Relaxed structures: Cs3AgF4

In Cs3AgF4, a fraction x of the Cs atoms was replaced by Rb. Every composition used one cell of 8 atoms with 3 of these sites, and the atoms and the lattice relaxed.

Cs3AgF4 (Immm), relaxed in LDA (VASP):
{"group": "Immm", "cell": {"a": 3.886, "b": 6.698, "c": 13.438}, "sites": [["Ag", "2c", 0, 0, 0.5], ["Cs", "2a", 0, 0, 0], ["Cs", "4j", 0, 0.5, 0.2147], ["F", "8l", 0, 0.2443, 0.3832]]}

Cs3AgF4 (Immm), relaxed in vdW-DF3-opt2 (Quantum ESPRESSO):
{"group": "Immm", "cell": {"a": 3.98, "b": 6.891, "c": 13.837}, "sites": [["Ag", "2c", 0, 0, 0.5], ["Cs", "2a", 0, 0, 0], ["Cs", "4j", 0, 0.5, 0.2162], ["F", "8l", 0, 0.2426, 0.3825]]}

Cs2RbAgF4 (Immm), unstable to distortion according to a learned potential, relaxed in PBEsol (our DFT code):
{"group": "Immm", "cell": {"a": 3.888, "b": 6.775, "c": 13.672}, "sites": [["Ag", "2c", 0, 0, 0.5], ["Cs", "4j", 0, 0.5, 0.2136], ["F", "8l", 0, 0.2501, 0.3855], ["Rb", "2a", 0, 0, 0]]}

Cs2RbAgF4 (Immm), unstable to distortion according to a learned potential, relaxed in LDA (VASP):
{"group": "Immm", "cell": {"a": 3.737, "b": 6.618, "c": 13.398}, "sites": [["Ag", "2c", 0, 0, 0.5], ["Cs", "4j", 0, 0.5, 0.2144], ["F", "8l", 0, 0.2545, 0.387], ["Rb", "2a", 0, 0, 0]]}

Cs2RbAgF4 (Immm), unstable to distortion according to a learned potential, relaxed in vdW-DF3-opt2 (Quantum ESPRESSO):
{"group": "Immm", "cell": {"a": 3.838, "b": 6.805, "c": 13.807}, "sites": [["Ag", "2c", 0, 0, 0.5], ["Cs", "4j", 0, 0.5, 0.2158], ["F", "8l", 0, 0.252, 0.3859], ["Rb", "2a", 0, 0, 0]]}

CsRb2AgF4 (Imm2), relaxed in PBEsol (our DFT code):
{"group": "Imm2", "cell": {"a": 3.818, "b": 6.712, "c": 13.438}, "sites": [["Ag", "2a", 0, 0, 0.4969], ["Cs", "2b", 0, 0.5, 0.7848], ["F", "4d", 0, 0.2388, 0.6193], ["F", "4d", 0, 0.2586, 0.3834], ["Rb", "2a", 0, 0, 0.9988], ["Rb", "2b", 0, 0.5, 0.214]]}

CsRb2AgF4 (Imm2), relaxed in vdW-DF3-opt2 (Quantum ESPRESSO):
{"group": "Imm2", "cell": {"a": 3.768, "b": 6.746, "c": 13.563}, "sites": [["Ag", "2a", 0, 0, 0.497], ["Cs", "2b", 0, 0.5, 0.7827], ["F", "4d", 0, 0.2404, 0.6188], ["F", "4d", 0, 0.2602, 0.3834], ["Rb", "2a", 0, 0, 0.9997], ["Rb", "2b", 0, 0.5, 0.2161]]}

CsRb2AgF4 (Imm2), relaxed in LDA (CP2K):
{"group": "Imm2", "cell": {"a": 3.704, "b": 6.576, "c": 13.22}, "sites": [["Ag", "2a", 0, 0, 0.4966], ["Cs", "2b", 0, 0.5, 0.7844], ["F", "4d", 0, 0.241, 0.6184], ["F", "4d", 0, 0.2629, 0.3841], ["Rb", "2a", 0, 0, 0.9997], ["Rb", "2b", 0, 0.5, 0.2144]]}

Rb3AgF4 (Immm), relaxed in PBEsol (our DFT code):
{"group": "Immm", "cell": {"a": 3.734, "b": 6.609, "c": 13.265}, "sites": [["Ag", "2c", 0, 0, 0.5], ["F", "8l", 0, 0.2477, 0.3784], ["Rb", "2a", 0, 0, 0], ["Rb", "4j", 0, 0.5, 0.2158]]}

Rb3AgF4 (Immm), relaxed in LDA (VASP):
{"group": "Immm", "cell": {"a": 3.566, "b": 6.465, "c": 13.007}, "sites": [["Ag", "2c", 0, 0, 0.5], ["F", "8l", 0, 0.2508, 0.3792], ["Rb", "2a", 0, 0, 0], ["Rb", "4j", 0, 0.5, 0.2168]]}

Rb3AgF4 (Immm), relaxed in vdW-DF3-opt2 (Quantum ESPRESSO):
{"group": "Immm", "cell": {"a": 3.682, "b": 6.651, "c": 13.384}, "sites": [["Ag", "2c", 0, 0, 0.5], ["F", "8l", 0, 0.249, 0.3786], ["Rb", "2a", 0, 0, 0], ["Rb", "4j", 0, 0.5, 0.2176]]}
